Computed properties of CaRhPtSi2 (I-4m2)

This crystal was modelled from CaRuPtSi2 (I-4m2) by replacing Ru by Rh.

Structure relaxed by r2SCAN in the program VASP. Relaxed separately: the machine-learned potential SevenNet-l3i5 and LDA (GPAW).

Computing times, on virtual CPUs of a shared Intel Xeon server
Method | k-points | One run
r2SCAN (VASP) | 10×10×10 | not given
LDA (GPAW) | 10×10×10 | 2 min on 4 CPUs
SevenNet-l3i5 | n/a | under 1 s on 1 CPU
One run is the wall time to compute the 5-atom cell from scratch, at fixed geometry with those k-points, plus any analysis of its bands, orbitals and charges, which differs between methods.

Optical values are for the mean permittivity over polarisations, from direct transitions, broadened by 0.1 eV or more, and lack excitons, local fields and phonons. They have a k-mesh of their own (18×18×18), which can leave them a few per cent off. Free electrons have Gaussian fillings of 0.2 eV here, and an assumed damping of 0.1 eV. In tests on known metals, the reflectance of orange or red light was typically 5 points off, but up to 30 in coloured ones such as copper and gold. In tests on known crystals, the index and extinction at 193 nm were typically 0.1 off, and at times 0.6. The density of states is a broadened average over interpolated bands, and can be 20% or more from the value at the Fermi level itself.

The crystal is tetragonal (I-4m2). Its primitive cell in POSCAR format:
CaRhPtSi2
1.0
-4.0795 0 0
0 4.0795 0
2.0397 -2.0397 -5.0553
Si Ca Rh Pt
2 1 1 1
Direct
0.621 0.621 0.242
0.379 0.379 0.758
0 0 0
0.25 0.75 0.5
0.75 0.25 0.5

At 0 K, SevenNet-l3i5 finds no imaginary vibration in a supercell of 40 atoms.

Property | Method and value
Formation energy (eV/atom) | r2SCAN gives −1.010, SevenNet-l3i5 gives −0.932, LDA gives −0.989
Volume per atom (Å³) | r2SCAN gives 16.83, SevenNet-l3i5 gives 17.27, LDA gives 16.23
Reflectance at 589 nm (%) | r2SCAN gives 54.6
Refractive index at 589 nm | r2SCAN gives 2.10
Extinction coefficient at 193 nm | r2SCAN gives 1.69
Bulk modulus (GPa) | SevenNet-l3i5 gives 121
Density of states at E_F (states/eV per atom) | r2SCAN gives 0.44, LDA gives 0.45

It has no band gap in r2SCAN, and the states at the Fermi level are mainly Rh d and Pt d.